Computed properties of AgAlTeSe (I212121)

This crystal was modelled from AgAlTe2 (I-42d) by replacing 50% of the Te by Se in an ordered pattern.

Method
VASP relaxed the cell in HSE06, with PBE PAW potentials (Al, Se, Ag, Te_GW), a 450 eV cutoff, Gaussian smearing of 0.02 eV, 25% exact exchange screened at 0.2 1/Å, and energies, forces and stresses corrected to twice the k-points along each axis by r2SCAN's change. A copy was also relaxed with r2SCAN (VASP) and the machine-learned potential PET-MAD-S 1.6+D3(BJ).

Computing times, on virtual CPUs of a shared Intel Xeon server
Method | k-points | One run
HSE06 (VASP) | 3×3×3 | not given
r2SCAN (VASP) | 6×6×6 | not given
r2SCAN+D4 (VASP) | 6×6×6 | not given
TASK (GPAW) | 6×6×6 | 5 min on 4 CPUs
DD-r2SCANH (VASP) | 3×3×3 | not given
PET-MAD-S 1.6+D3(BJ) | n/a | under 1 s on 1 CPU
One run is the wall time to compute the 8-atom cell from scratch, at fixed geometry with those k-points, plus any analysis of its bands, orbitals and charges, which differs between methods. One run of DD-r2SCANH (VASP) leaves out the run for its permittivity. Semilocal runs correct the energies, forces and stresses of HSE06 (VASP) for a coarse k-mesh, and a single run's time leaves them out.

Spin-orbit coupling is left out of the properties listed below, though the crystal holds Te. The HSE06 k-mesh is coarse, which can put its gap about 0.05 eV off.

Structure
{"space_group": "I212121 (No. 24)", "abc_angstrom": [6.125, 6.313, 11.472], "angles": [90, 90, 90], "sites": [["Al", "4c", 0, 0.25, 0.1154], ["Ag", "4c", 0, 0.25, 0.6146], ["Te", "4a", 0.7719, 0, 0.25], ["Se", "4b", 0.25, 0.0425, 0]]}

Properties
Property | Method and value
Band gap (eV) | HSE06 gives 2.08, r2SCAN gives 1.60
Volume per atom (Å³) | HSE06 gives 27.73, r2SCAN gives 27.55, PET-MAD-S 1.6+D3(BJ) gives 27.04
Bulk modulus (GPa) | PET-MAD-S 1.6+D3(BJ) gives 51
Harmonic-mean electron mass (m_e) | r2SCAN gives 0.162

In HSE06 the gap is direct; the valence edge is mainly Te p, Se p and Ag d; the conduction edge is mainly Ag s, Se s and Al s. PBEsol in the program GPAW disagrees on the band gap, giving 0.95 eV. Local-orbital PBEsol in the program GPAW disagrees on the band gap, giving 1.03 eV.

Stability
At 0 K, PET-MAD-S 1.6+D3(BJ) finds no imaginary vibration in a supercell of 64 atoms. Its HSE06 energy of mixing from AgAlTe2 and AgAlSe2 in the I-42d structure is +15 meV/atom.